Computed properties of Ti5TaN6 (C2/m)

The starting structure is a calculated one from the Alexandria database (agm006137042).

Our DFT code relaxed the cell in r2SCAN, with our DFT code's soft PAW datasets, plane waves to 500 eV, Gaussian smearing of 0.1 eV. That geometry also served for the hybrid HSE06 (our DFT code). A copy was also relaxed with PBEsol (our DFT code) and the machine-learned potential SevenNet-l3i5.

Computing times, on virtual CPUs of a shared AMD EPYC server
Method | k-points | One run
r2SCAN (our DFT code) | 8×8×7 | 83 s on 1 CPU
r2SCAN (VASP) | 8×8×7 | not given
PBEsol (our DFT code) | 8×8×7 | 74 s on 1 CPU
r2SCAN+D3(BJ)-ATM+SOC (our DFT code) | 8×8×7 | 84 s on 4 CPUs
HSE06 (our DFT code) | 8×8×7 | 70 s on 8 CPUs
SevenNet-l3i5 | n/a | under 1 s on 1 CPU
One run is the wall time to compute the 12-atom cell from scratch, at fixed geometry with those k-points, plus any analysis of its bands, orbitals and charges, which differs between methods.

HSE06 tends to make a metal's bands too wide and its moments too large, so a GGA is often nearer to measurement. The density of states is a broadened average over interpolated bands, and can be 20% or more from the value at the Fermi level itself.

The crystal is monoclinic (C2/m). Its primitive cell in extended XYZ format, in Å:
12
Lattice="2.6103 -4.525 0.0031 2.6103 4.525 0.0031 -1.746 0 4.9216" pbc="T T T"
N -0.017 0 3.708
N 3.492 0 1.219
N 0.862 1.52 1.228
N 2.612 -1.52 3.7
N 2.612 1.52 3.7
N 0.862 -1.52 1.228
Ti 0 0 0
Ti 2.61 -1.535 0.003
Ti 2.61 1.535 0.003
Ti 1.737 -3.021 2.464
Ti 1.737 3.021 2.464
Ta 1.737 0 2.464

Property | r2SCAN | HSE06 | PBEsol | SevenNet-l3i5
Formation energy (eV/atom) | −1.813 | n/a | −1.805 | −1.663
Volume per atom (Å³) | 9.69 | n/a | 9.51 | 9.81
Bulk modulus (GPa) | n/a | n/a | 308 | 296
Density of states within 0.4 eV of E_F (states/eV per atom) | 0.43 | 0.35 | 0.42 | n/a
Shear modulus (GPa) | n/a | n/a | 194 | 127
Debye temperature from elasticity (K) | n/a | n/a | 802 | 657
Highest phonon at Γ (cm⁻¹) | n/a | n/a | 615 | 610

It has no band gap in r2SCAN, and the states at the Fermi level are mainly Ti d. It has none in HSE06 either.

At 0 K, PBEsol finds no imaginary vibration at the zone centre.